Relaxed structures: W3Ni2Al4

Hydrostatic pressure was applied to W3Ni2Al4. The atoms and the lattice relaxed at each pressure.

W3Ni2Al4 (C222), at 2.5 GPa, relaxed in PBEsol (GPAW):
{"group": "C222", "cell": {"a": 4.693, "b": 8.019, "c": 6.644}, "sites": [["Al", "8l", 0.2427, 0.0856, 0.3384], ["Ni", "4g", 0, 0.1521, 0], ["W", "2b", 0, 0.5, 0], ["W", "4k", 0.25, 0.25, 0.6909]]}

W3Ni2Al4 (C222), at 5 GPa, relaxed in PBEsol (GPAW):
{"group": "C222", "cell": {"a": 4.671, "b": 7.989, "c": 6.621}, "sites": [["Al", "8l", 0.2428, 0.0855, 0.3384], ["Ni", "4g", 0, 0.1523, 0], ["W", "2b", 0, 0.5, 0], ["W", "4k", 0.25, 0.25, 0.6904]]}

W3Ni2Al4 (C222), at 7.5 GPa, relaxed in PBEsol (GPAW):
{"group": "C222", "cell": {"a": 4.65, "b": 7.961, "c": 6.599}, "sites": [["Al", "8l", 0.2428, 0.0854, 0.3384], ["Ni", "4g", 0, 0.1525, 0], ["W", "2b", 0, 0.5, 0], ["W", "4k", 0.25, 0.25, 0.6898]]}
